Relaxed structures: BaNiO3

Biaxial strain was applied to BaNiO3 in the (0001) plane. Positive strain is tensile. The atoms and the rest of the lattice relaxed, so that the only stress is the imposed one.

BaNiO3 (P63/mmc), +1% biaxial strain in the (0001) plane, relaxed in r2SCAN (our DFT code):
{"group": "P6_3/mmc", "cell": {"a": 5.706, "c": 4.767}, "sites": [["Ba", "2c", "1/3", "2/3", 0.25], ["Ni", "2a", 0, 0, 0], ["O", "6h", 0.1457, 0.2914, 0.75]]}

BaNiO3 (P63/mmc), +1% biaxial strain in the (0001) plane, relaxed in rev-vdW-DF2 (CP2K):
{"group": "P6_3/mmc", "cell": {"a": 5.741, "c": 4.809}, "sites": [["Ba", "2c", "1/3", "2/3", 0.25], ["Ni", "2a", 0, 0, 0], ["O", "6h", 0.1469, 0.2938, 0.75]]}

BaNiO3 (P63/mmc), +2% biaxial strain in the (0001) plane, relaxed in r2SCAN (our DFT code):
{"group": "P6_3/mmc", "cell": {"a": 5.762, "c": 4.755}, "sites": [["Ba", "2c", "1/3", "2/3", 0.25], ["Ni", "2a", 0, 0, 0], ["O", "6h", 0.1447, 0.2894, 0.75]]}

BaNiO3 (P63/mmc), +2% biaxial strain in the (0001) plane, relaxed in rev-vdW-DF2 (CP2K):
{"group": "P6_3/mmc", "cell": {"a": 5.798, "c": 4.797}, "sites": [["Ba", "2c", "1/3", "2/3", 0.25], ["Ni", "2a", 0, 0, 0], ["O", "6h", 0.1459, 0.2917, 0.75]]}

BaNiO3 (P63/mmc), +3% biaxial strain in the (0001) plane, relaxed in r2SCAN (our DFT code):
{"group": "P6_3/mmc", "cell": {"a": 5.819, "c": 4.744}, "sites": [["Ba", "2c", "1/3", "2/3", 0.25], ["Ni", "2a", 0, 0, 0], ["O", "6h", 0.1437, 0.2874, 0.75]]}

BaNiO3 (P63/mmc), +3% biaxial strain in the (0001) plane, relaxed in PBEsol (our DFT code):
{"group": "P6_3/mmc", "cell": {"a": 5.753, "c": 4.738}, "sites": [["Ba", "2c", "1/3", "2/3", 0.25], ["Ni", "2a", 0, 0, 0], ["O", "6h", 0.1455, 0.2909, 0.75]]}

BaNiO3 (P63/mmc), +3% biaxial strain in the (0001) plane, relaxed in rev-vdW-DF2 (CP2K):
{"group": "P6_3/mmc", "cell": {"a": 5.854, "c": 4.787}, "sites": [["Ba", "2c", "1/3", "2/3", 0.25], ["Ni", "2a", 0, 0, 0], ["O", "6h", 0.1448, 0.2896, 0.75]]}

BaNiO3 (P63/mmc), +3% biaxial strain in the (0001) plane, other dimensions held, relaxed in r2SCAN (our DFT code):
{"group": "P6_3/mmc", "cell": {"a": 5.819, "c": 4.779}, "sites": [["Ba", "2c", "1/3", "2/3", 0.25], ["Ni", "2a", 0, 0, 0], ["O", "6h", 0.1434, 0.2868, 0.75]]}

BaNiO3 (P63/mmc), +3% biaxial strain in the (0001) plane, other dimensions held, relaxed in PBEsol (our DFT code):
{"group": "P6_3/mmc", "cell": {"a": 5.753, "c": 4.778}, "sites": [["Ba", "2c", "1/3", "2/3", 0.25], ["Ni", "2a", 0, 0, 0], ["O", "6h", 0.145, 0.2901, 0.75]]}

BaNiO3 (P63/mmc), +3% biaxial strain in the (0001) plane, other dimensions held, relaxed in rev-vdW-DF2 (CP2K):
{"group": "P6_3/mmc", "cell": {"a": 5.854, "c": 4.822}, "sites": [["Ba", "2c", "1/3", "2/3", 0.25], ["Ni", "2a", 0, 0, 0], ["O", "6h", 0.1444, 0.2889, 0.75]]}
